Relaxed structures: MgY2Zn4

In MgY2Zn4, a fraction x of the Zn atoms was replaced by Cd. Every composition used one cell of 7 atoms with 4 of these sites, and the atoms and the lattice relaxed.

MgY2Zn4 (C2/m), relaxed in PBEsol (our DFT code):
{"group": "C2/m", "cell": {"a": 10.083, "b": 4.436, "c": 6.343, "beta": 107.05}, "sites": [["Mg", "2a", 0, 0, 0], ["Y", "4i", 0.15, 0.5, 0.7591], ["Zn", "4i", 0.1023, 0, 0.4326], ["Zn", "4i", 0.1554, 0.5, 0.2589]]}

MgY2Zn4 (C2/m), relaxed in GAM (VASP):
{"group": "C2/m", "cell": {"a": 10.303, "b": 4.596, "c": 6.52, "beta": 107.47}, "sites": [["Mg", "2a", 0, 0, 0], ["Y", "4i", 0.1493, 0.5, 0.765], ["Zn", "4i", 0.1067, 0, 0.4371], ["Zn", "4i", 0.1513, 0.5, 0.2496]]}

MgY2Zn4 (C2/m), relaxed in r2SCAN+D3(BJ)-ATM (our DFT code):
{"group": "C2/m", "cell": {"a": 10.147, "b": 4.451, "c": 6.365, "beta": 107.16}, "sites": [["Mg", "2a", 0, 0, 0], ["Y", "4i", 0.15, 0.5, 0.7595], ["Zn", "4i", 0.1014, 0, 0.4313], ["Zn", "4i", 0.1552, 0.5, 0.2597]]}

MgY2Zn4 (C2/m), relaxed in HSE06 (our DFT code):
{"group": "C2/m", "cell": {"a": 10.294, "b": 4.518, "c": 6.445, "beta": 107.29}, "sites": [["Mg", "2a", 0, 0, 0], ["Y", "4i", 0.1502, 0.5, 0.7599], ["Zn", "4i", 0.1021, 0, 0.4326], ["Zn", "4i", 0.1549, 0.5, 0.2584]]}

MgY2Zn3Cd (Cm), relaxed in PBEsol (our DFT code):
{"group": "Cm", "cell": {"a": 10.229, "b": 4.5, "c": 6.508, "beta": 107.63}, "sites": [["Cd", "2a", 0.3993, 0.5, 0.5651], ["Mg", "2a", 0.4987, 0.5, 0.0088], ["Y", "2a", 0.1475, 0.5, 0.7617], ["Y", "2a", 0.3468, 0, 0.228], ["Zn", "2a", 0.1157, 0, 0.4324], ["Zn", "2a", 0.1498, 0.5, 0.2462], ["Zn", "2a", 0.3421, 0, 0.7577]]}

MgY2Zn2Cd2 (C2/m), relaxed in PBEsol (our DFT code):
{"group": "C2/m", "cell": {"a": 10.444, "b": 4.615, "c": 6.527, "beta": 107.86}, "sites": [["Cd", "4i", 0.1542, 0.5, 0.2489], ["Mg", "2a", 0, 0, 0], ["Y", "4i", 0.1483, 0.5, 0.7498], ["Zn", "4i", 0.0961, 0, 0.4317]]}

MgY2Zn2Cd2 (C2/m), relaxed in GAM (VASP):
{"group": "C2/m", "cell": {"a": 10.595, "b": 4.811, "c": 6.731, "beta": 107.61}, "sites": [["Cd", "4i", 0.1529, 0.5, 0.2404], ["Mg", "2a", 0, 0, 0], ["Y", "4i", 0.1468, 0.5, 0.7511], ["Zn", "4i", 0.0994, 0, 0.4318]]}

MgY2Zn2Cd2 (C2/m), relaxed in r2SCAN+D3(BJ)-ATM (our DFT code):
{"group": "C2/m", "cell": {"a": 10.548, "b": 4.625, "c": 6.567, "beta": 108.36}, "sites": [["Cd", "4i", 0.1538, 0.5, 0.2507], ["Mg", "2a", 0, 0, 0], ["Y", "4i", 0.1485, 0.5, 0.7515], ["Zn", "4i", 0.0943, 0, 0.4303]]}

MgY2Zn2Cd2 (C2/m), relaxed in HSE06 (our DFT code):
{"group": "C2/m", "cell": {"a": 10.683, "b": 4.679, "c": 6.649, "beta": 108.68}, "sites": [["Cd", "4i", 0.153, 0.5, 0.25], ["Mg", "2a", 0, 0, 0], ["Y", "4i", 0.1486, 0.5, 0.7522], ["Zn", "4i", 0.0956, 0, 0.4318]]}

MgY2ZnCd3 (Cm), relaxed in PBEsol (our DFT code):
{"group": "Cm", "cell": {"a": 10.582, "b": 4.693, "c": 6.653, "beta": 108.23}, "sites": [["Cd", "2a", 0.0932, 0, 0.4336], ["Cd", "2a", 0.1547, 0.5, 0.2361], ["Cd", "2a", 0.3521, 0, 0.7617], ["Mg", "2a", 0.0041, 0, 0.9905], ["Y", "2a", 0.1537, 0.5, 0.7594], ["Y", "2a", 0.3528, 0, 0.2498], ["Zn", "2a", 0.3894, 0.5, 0.5689]]}

MgY2Cd4 (C2/m), relaxed in PBEsol (our DFT code):
{"group": "C2/m", "cell": {"a": 10.649, "b": 4.719, "c": 6.921, "beta": 109.62}, "sites": [["Cd", "4i", 0.1065, 0, 0.4306], ["Cd", "4i", 0.1499, 0.5, 0.219], ["Mg", "2a", 0, 0, 0], ["Y", "4i", 0.1477, 0.5, 0.759]]}

MgY2Cd4 (C2/m), relaxed in r2SCAN+D3(BJ)-ATM (our DFT code):
{"group": "C2/m", "cell": {"a": 10.807, "b": 4.733, "c": 6.968, "beta": 110.63}, "sites": [["Cd", "4i", 0.1052, 0, 0.4308], ["Cd", "4i", 0.1478, 0.5, 0.2199], ["Mg", "2a", 0, 0, 0], ["Y", "4i", 0.1491, 0.5, 0.7616]]}
